Relaxed structures: NbMoAgAl5

In NbMoAgAl5, every Ag atom was replaced by Pt or Au. Each began in the structure of NbMoAgAl5, and the atoms and the lattice relaxed within its symmetry.

NbMoAgAl5 (Pmm2), relaxed in PBEsol (our DFT code):
{"group": "Pmm2", "cell": {"a": 3.714, "b": 3.797, "c": 8.783}, "sites": [["Ag", "1b", 0, 0.5, 0.7536], ["Al", "1a", 0, 0, 0.512], ["Al", "1b", 0, 0.5, 0.2443], ["Al", "1c", 0.5, 0, 0.246], ["Al", "1c", 0.5, 0, 0.754], ["Al", "1d", 0.5, 0.5, 0.9876], ["Mo", "1a", 0, 0, 0.0142], ["Nb", "1d", 0.5, 0.5, 0.4883]]}

NbMoAgAl5 (Pmm2), relaxed in BEEF-vdW (VASP):
{"group": "Pmm2", "cell": {"a": 3.753, "b": 3.831, "c": 8.885}, "sites": [["Ag", "1b", 0, 0.5, 0.7533], ["Al", "1a", 0, 0, 0.5093], ["Al", "1b", 0, 0.5, 0.2445], ["Al", "1c", 0.5, 0, 0.2464], ["Al", "1c", 0.5, 0, 0.7537], ["Al", "1d", 0.5, 0.5, 0.99], ["Mo", "1a", 0, 0, 0.0156], ["Nb", "1d", 0.5, 0.5, 0.4872]]}

NbMoAgAl5 (Pmm2), relaxed in r2SCAN+SOC (our DFT code):
{"group": "Pmm2", "cell": {"a": 3.725, "b": 3.81, "c": 8.811}, "sites": [["Ag", "1b", 0, 0.5, 0.7537], ["Al", "1a", 0, 0, 0.5114], ["Al", "1b", 0, 0.5, 0.2438], ["Al", "1c", 0.5, 0, 0.2457], ["Al", "1c", 0.5, 0, 0.7545], ["Al", "1d", 0.5, 0.5, 0.9884], ["Mo", "1a", 0, 0, 0.0144], ["Nb", "1d", 0.5, 0.5, 0.488]]}

NbMoAgAl5 (Pmm2), relaxed in HSE06 (our DFT code):
{"group": "Pmm2", "cell": {"a": 3.709, "b": 3.8, "c": 8.859}, "sites": [["Ag", "1b", 0, 0.5, 0.7542], ["Al", "1a", 0, 0, 0.5109], ["Al", "1b", 0, 0.5, 0.243], ["Al", "1c", 0.5, 0, 0.2453], ["Al", "1c", 0.5, 0, 0.7547], ["Al", "1d", 0.5, 0.5, 0.9878], ["Mo", "1a", 0, 0, 0.0164], ["Nb", "1d", 0.5, 0.5, 0.4877]]}

NbMoPtAl5 (Pmm2), relaxed in BEEF-vdW (VASP):
{"group": "Pmm2", "cell": {"a": 3.715, "b": 3.811, "c": 8.81}, "sites": [["Al", "1a", 0, 0, 0.5227], ["Al", "1b", 0, 0.5, 0.2455], ["Al", "1c", 0.5, 0, 0.2447], ["Al", "1c", 0.5, 0, 0.7541], ["Al", "1d", 0.5, 0.5, 0.98], ["Mo", "1a", 0, 0, 0.012], ["Nb", "1d", 0.5, 0.5, 0.4884], ["Pt", "1b", 0, 0.5, 0.7526]]}

NbMoPtAl5 (Pmm2), relaxed in r2SCAN+SOC (our DFT code):
{"group": "Pmm2", "cell": {"a": 3.696, "b": 3.788, "c": 8.734}, "sites": [["Al", "1a", 0, 0, 0.5248], ["Al", "1b", 0, 0.5, 0.2453], ["Al", "1c", 0.5, 0, 0.244], ["Al", "1c", 0.5, 0, 0.7545], ["Al", "1d", 0.5, 0.5, 0.9784], ["Mo", "1a", 0, 0, 0.0106], ["Nb", "1d", 0.5, 0.5, 0.4894], ["Pt", "1b", 0, 0.5, 0.7529]]}

NbMoPtAl5 (Pmm2), relaxed in HSE06 (our DFT code):
{"group": "Pmm2", "cell": {"a": 3.672, "b": 3.779, "c": 8.779}, "sites": [["Al", "1a", 0, 0, 0.5246], ["Al", "1b", 0, 0.5, 0.2455], ["Al", "1c", 0.5, 0, 0.2437], ["Al", "1c", 0.5, 0, 0.7547], ["Al", "1d", 0.5, 0.5, 0.9773], ["Mo", "1a", 0, 0, 0.0128], ["Nb", "1d", 0.5, 0.5, 0.4884], ["Pt", "1b", 0, 0.5, 0.7531]]}

NbMoAuAl5 (Pmm2), relaxed in PBEsol (our DFT code):
{"group": "Pmm2", "cell": {"a": 3.711, "b": 3.8, "c": 8.763}, "sites": [["Al", "1a", 0, 0, 0.5131], ["Al", "1b", 0, 0.5, 0.2443], ["Al", "1c", 0.5, 0, 0.2461], ["Al", "1c", 0.5, 0, 0.7537], ["Al", "1d", 0.5, 0.5, 0.9868], ["Au", "1b", 0, 0.5, 0.7534], ["Mo", "1a", 0, 0, 0.0137], ["Nb", "1d", 0.5, 0.5, 0.4888]]}

NbMoAuAl5 (Pmm2), relaxed in BEEF-vdW (VASP):
{"group": "Pmm2", "cell": {"a": 3.745, "b": 3.834, "c": 8.866}, "sites": [["Al", "1a", 0, 0, 0.5104], ["Al", "1b", 0, 0.5, 0.2444], ["Al", "1c", 0.5, 0, 0.2465], ["Al", "1c", 0.5, 0, 0.7535], ["Al", "1d", 0.5, 0.5, 0.9889], ["Au", "1b", 0, 0.5, 0.7531], ["Mo", "1a", 0, 0, 0.0154], ["Nb", "1d", 0.5, 0.5, 0.4878]]}

NbMoAuAl5 (Pmm2), relaxed in r2SCAN+SOC (our DFT code):
{"group": "Pmm2", "cell": {"a": 3.719, "b": 3.81, "c": 8.78}, "sites": [["Al", "1a", 0, 0, 0.5136], ["Al", "1b", 0, 0.5, 0.2439], ["Al", "1c", 0.5, 0, 0.2458], ["Al", "1c", 0.5, 0, 0.7541], ["Al", "1d", 0.5, 0.5, 0.9866], ["Au", "1b", 0, 0.5, 0.7535], ["Mo", "1a", 0, 0, 0.0137], ["Nb", "1d", 0.5, 0.5, 0.4888]]}

NbMoAuAl5 (Pmm2), relaxed in HSE06 (our DFT code):
{"group": "Pmm2", "cell": {"a": 3.705, "b": 3.798, "c": 8.832}, "sites": [["Al", "1a", 0, 0, 0.5132], ["Al", "1b", 0, 0.5, 0.2435], ["Al", "1c", 0.5, 0, 0.2453], ["Al", "1c", 0.5, 0, 0.7541], ["Al", "1d", 0.5, 0.5, 0.9856], ["Au", "1b", 0, 0.5, 0.754], ["Mo", "1a", 0, 0, 0.0159], ["Nb", "1d", 0.5, 0.5, 0.4884]]}
